ScAuIn (P63/mmc)

The starting structure is a calculated one from the Alexandria database (agm003610344).

r2SCAN: meta-GGA DFT (our DFT code), gave the structure
HSE06: hybrid DFT (our DFT code), at the r2SCAN geometry
PBEsol: plane-wave DFT (our DFT code), relaxed for itself
PET-OMat-S: machine-learned potential, relaxed for itself

Computing times, on virtual CPUs of a shared AMD EPYC server
Method | k-points | One run
r2SCAN (our DFT code) | 9×9×7 | 40 s on 1 CPU
r2SCAN (VASP) | 9×9×7 | not given
PBEsol (our DFT code) | 9×9×7 | 29 s on 1 CPU
r2SCAN+SOC (our DFT code) | 9×9×7 | 1.6 min on 1 CPU
HSE06 (our DFT code) | 9×9×7 | 36 s on 8 CPUs
HISS (our DFT code) | 9×9×7 | 77 s on 8 CPUs
PET-OMat-S | n/a | under 1 s on 1 CPU
One run is the wall time to compute the 6-atom cell from scratch, at fixed geometry with those k-points, plus any analysis of its bands, orbitals and charges, which differs between methods.

HSE06 tends to make a metal's bands too wide and its moments too large, so a GGA is often nearer to measurement. The density of states is a broadened average over interpolated bands, and can be 20% or more from the value at the Fermi level itself.

Hexagonal, P63/mmc (No. 194), with a = 4.812 Å, c = 6.035 Å
Sc 2c (1/3, 2/3, 1/4)
In 2a (0, 0, 0)
Au 2d (2/3, 1/3, 1/4)

Property | r2SCAN | HSE06 | PBEsol | PET-OMat-S
Formation energy (eV/atom) | −0.705 | n/a | −0.670 | −0.627
Volume per atom (Å³) | 20.17 | n/a | 19.68 | 20.69
Bulk modulus (GPa) | n/a | n/a | 100 | 83
Density of states at E_F (states/eV per atom) | 0.47 | 0.40 | 0.49 | n/a
Shear modulus (GPa) | n/a | n/a | 33 | 27
Debye temperature from elasticity (K) | n/a | n/a | 224 | 204
Highest phonon at Γ (cm⁻¹) | n/a | n/a | 224 | 205

It has no band gap in r2SCAN. It has none in HSE06 or HISS either.

At 0 K, PBEsol finds no imaginary vibration at the zone centre, though PET-OMat-S finds a vibration that is very soft or unstable.